Crystal record: Mn3Bi2O8 (Cmce)

The starting structure is that of Mn3V2O8 (Cmce), with V replaced by Bi.

Method
VASP relaxed the atoms and the lattice in PBE+U, with PBE PAW potentials (O, Mn_pv, Bi), a 520 eV cutoff, Gaussian smearing of 0.05 eV, U = 3.9 eV on Mn d and 4×4×3 k-points along the computed cell's own vectors. r2SCAN was run once at that geometry, with no U, from the same starting spins. The spins are collinear and spin–orbit coupling is left out, so no moment has an orbital part. An atom's moment is the part within a sphere round it, so the atoms' moments needn't add up to the cell's. In a test, such moments on V to Ni lay typically 0.2 to 0.4 μB from measured ordered moments. In a test, a search of spin orders like the one below ended with antiparallel spins for three in four known antiferromagnets, and with parallel ones for seven in eight ferromagnets.

Computing times, on virtual CPUs of a shared server
Method | k-points | Work | Runs | Total CPU time
PBE+U (VASP) | 4×4×3 | 1 cell of 26 atoms, relaxed | 6 | 3.9 h
r2SCAN (VASP) | 4×4×3 | 1 cell of 26 atoms, fixed geometry | 1 | 77 min
A total includes any relaxation, mostly from another method's geometry, and further runs for band edges, spin states, other properties or references, whose cells and meshes can differ.

A machine-learned potential finds that the relaxed structure, once disturbed, distorts and gains about 16 meV per atom or more. In a metal, r2SCAN tends to overstate moments. The PBE+U formation energy is against the pure elements, each relaxed by the same method but with no U on Mn. It includes the fitted corrections of Wang et al. (2021) that the Materials Project uses: −0.687 eV for each O and −1.668 eV for each Mn. In a test on known compounds, such values lay typically 0.05 eV per atom from measured enthalpies, and over 0.18 in one case of ten. It doesn't show whether the crystal is stable against other compounds.

Structure
The crystal is orthorhombic (Cmce). Its 26-atom cell in fractional coordinates:
a, b, c = 6.597, 6.597, 9.202 Å; α, β, γ = 90°, 90°, 122.06°
O 0.4076 0.1774 0.456
O 0.1774 0.4076 0.544
O 0.0924 0.3226 0.956
O 0.3226 0.0924 0.044
O 0.5924 0.8226 0.544
O 0.8226 0.5924 0.456
O 0.9076 0.6774 0.044
O 0.6774 0.9076 0.956
O 0.5147 0.4853 0.7586
O 0.4853 0.5147 0.2414
O 0.7896 0.2104 0.7159
O 0.2104 0.7896 0.2841
O 0.7104 0.2896 0.2159
O 0.9853 0.0147 0.2586
O 0.0147 0.9853 0.7414
O 0.2896 0.7104 0.7841
Mn 0.3534 0.1466 0.25
Mn 0.1466 0.3534 0.75
Mn 0.8534 0.6466 0.25
Mn 0.6466 0.8534 0.75
Mn 0.5 0.5 0.5
Mn 0 0 0
Bi 0.1715 0.8285 0.5798
Bi 0.8285 0.1715 0.4202
Bi 0.3285 0.6715 0.0798
Bi 0.6715 0.3285 0.9202

Spin moments in μB, in the same order of atoms:
PBE+U: −0.06 −0.06 −0.06 −0.06 −0.06 −0.06 −0.06 −0.06 −0.04 −0.04 −0.11 −0.11 −0.11 −0.04 −0.04 −0.11 3.66 3.66 3.66 3.66 3.85 3.85 0.06 0.06 0.06 0.06
r2SCAN: −0.01 −0.01 −0.01 −0.01 −0.01 −0.01 −0.01 −0.01 0.04 0.04 −0.04 −0.04 −0.04 0.04 0.04 −0.04 3.43 3.43 3.43 3.43 3.72 3.72 0.06 0.06 0.06 0.06

Results
Net spin moment of the 26-atom cell: PBE+U gives 22.00 μB, r2SCAN gives 22.00 μB
Formation energy: PBE+U gives −1.783 eV/atom
Volume: PBE+U gives 13.05 Å³ per atom

In PBE+U the state given has parallel spins, and no gap or one of under 0.1 eV. Its spins started with sizes of 5 μB on Mn. The crystal was first relaxed from a start with parallel spins, and two other patterns of signs were then tried at that geometry. The first state is the one given. The nearest other had antiparallel spins that don't cancel, with a net moment of 6.00 μB for this cell, and lay 29 meV per atom of Mn above it. An order that wasn't tried may lie lower. The relaxation kept the symmetry of the atoms and their starting spins. Any distortions of under 0.02 Å were then averaged out.